Relaxed structures: Zr2MoWO10

The amount of N in Zr2MoWO10 was varied, by putting it in place of one O atom (site 7 of 8) in cells of 28 and 14 atoms. In each cell the atoms and the lattice relaxed.

N substituting for O (site 7 of 8) in Zr2MoWO10 (Cm), 5% N, spin-polarized, relaxed in PBEsol:
28
Lattice="1.3626 3.78 -6.4366 1.3626 -3.78 -6.4366 -7.7569 0 -0.5295" pbc="T T T"
O -2.208 0 -12.686
O 1.621 0 -12.367
Zr -4.158 0 -12.007
Zr -0.303 0 -11.68
N -3.328 0 -9.996
O 0.454 0 -9.644
O -3.433 -1.886 -8.159
W -3.294 0 -8.168
O -3.433 1.886 -8.159
O -5.397 0 -7.972
Mo 0.585 0 -7.889
O 0.441 -1.89 -7.824
O 0.441 1.89 -7.824
O -1.513 0 -7.619
O -3.628 0 -6.146
O 0.296 0 -5.906
Zr -5.549 0 -5.525
Zr -1.665 0 -5.284
O -5.887 -1.904 -5.081
O -5.887 1.904 -5.081
O -2.038 -1.889 -4.85
O -2.038 1.889 -4.85
O -4.763 0 -3.513
O -0.804 0 -3.261
Mo -4.609 0 -1.76
O -6.744 0 -1.548
W -0.75 0 -1.485
O -2.855 0 -1.351

N substituting for O (site 7 of 8) in Zr2MoWO10 (Cm), 10% N, spin-polarized, relaxed in PBEsol:
14
Lattice="-3.8583 3.7913 -0.2497 -3.8583 -3.7913 -0.2497 2.4751 0 6.7515" pbc="T T T"
O -4.884 0 0.242
O -1.117 0 0.558
Zr -6.86 0 0.892
Zr -3.01 0 1.241
O -3.343 -1.912 1.648
O -3.343 1.912 1.648
N -6.017 0 2.931
O -2.313 0 3.269
O -2.3 -1.907 5.046
Mo -2.151 0 5.024
O -2.3 1.907 5.046
O -4.232 0 5.313
W 1.704 0 5.251
O -0.386 0 5.406
